Tetragonal RuRhNi2Cu8 from first principles

This crystal was derived from RhNiCu4 (P4/mmm) by replacing 50% of the Rh by Ru in an ordered pattern.

Method
Structure relaxed by PBEsol in our DFT code. Also run on that structure: r2SCAN (VASP). Relaxed separately: the hybrid HSE06 (our DFT code) and the machine-learned potential PET-OMat-S.

Computing times, on virtual CPUs of a shared AMD EPYC server
Method | k-points | One run
PBEsol (our DFT code) | 8×8×8 | 2.3 min on 1 CPU
r2SCAN (VASP) | 8×8×8 | not given
mBEEF (VASP) | 8×8×8 | not given
HSE06 (our DFT code) | 8×8×8 | 2.1 min on 16 CPUs
PET-OMat-S | n/a | under 1 s on 1 CPU
One run is the wall time to compute the 12-atom cell from scratch, at fixed geometry with those k-points, plus any analysis of its bands, orbitals and charges, which differs between methods.

HSE06 tends to make a metal's bands too wide and its moments too large, so a GGA is often nearer to measurement. The density of states is a broadened average over interpolated bands, and can be 20% or more from the value at the Fermi level itself. The spins were started parallel, and another order may lie lower.

Properties
Property | Method and value
Formation energy (eV/atom) | PBEsol gives 0.105, PET-OMat-S gives 0.098
Spin moment per atom (μB) | PBEsol gives 0.08, HSE06 gives 0.33, r2SCAN gives 0.20
Volume per atom (Å³) | PBEsol gives 11.58, PET-OMat-S gives 12.05
Bulk modulus (GPa) | PET-OMat-S gives 170
Density of states within 0.4 eV of E_F (states/eV per atom) | PBEsol gives 0.90, HSE06 gives 0.36, r2SCAN gives 0.70

It has no band gap in PBEsol. It has none in HSE06 either.

Stability
At 0 K, PBEsol finds no imaginary vibration at the zone centre. In PBEsol it is unstable against its elements.

Structure
The crystal is tetragonal (I4/mmm). Its primitive cell in fractional coordinates:
a, b, c = 3.604, 3.604, 10.996 Å; α, β, γ = 99.43°, 99.43°, 90°
Ni 0 0 0
Ni 0.5 0.5 0
Cu 0.1607 0.1607 0.3214
Cu 0.6607 0.6607 0.3214
Cu 0.3393 0.3393 0.6786
Cu 0.8393 0.8393 0.6786
Cu 0.0784 0.5784 0.1568
Cu 0.5786 0.0786 0.1571
Cu 0.4216 0.9216 0.8432
Cu 0.9214 0.4214 0.8429
Ru 0.25 0.75 0.5
Rh 0.75 0.25 0.5